Relaxed structures: Pb3ZnSe4

In Pb3ZnSe4, every Zn atom was replaced by Mg, Cd or Hg. Each began in the structure of Pb3ZnSe4, and the atoms and the lattice relaxed within its symmetry.

Pb3MgSe4 (R-3m), relaxed in PBE (VASP):
{"group": "R-3m", "cell": {"a": 4.264, "c": 42.247}, "sites": [["Mg", "3a", 0, 0, 0], ["Pb", "3b", 0, 0, 0.5], ["Pb", "6c", 0, 0, 0.2541], ["Se", "6c", 0, 0, 0.1229], ["Se", "6c", 0, 0, 0.3674]]}

Pb3CdSe4 (R-3m), relaxed in PBE (VASP):
{"group": "R-3m", "cell": {"a": 4.315, "c": 42.162}, "sites": [["Cd", "3a", 0, 0, 0], ["Pb", "3b", 0, 0, 0.5], ["Pb", "6c", 0, 0, 0.2532], ["Se", "6c", 0, 0, 0.1234], ["Se", "6c", 0, 0, 0.3694]]}

Pb3CdSe4 (R-3m), held on the lattice of Pb3ZnSe4, relaxed in PBE (VASP):
{"group": "R-3m", "cell": {"a": 4.237, "c": 41.874}, "sites": [["Cd", "3a", 0, 0, 0], ["Pb", "3b", 0, 0, 0.5], ["Pb", "6c", 0, 0, 0.2533], ["Se", "6c", 0, 0, 0.1234], ["Se", "6c", 0, 0, 0.3694]]}
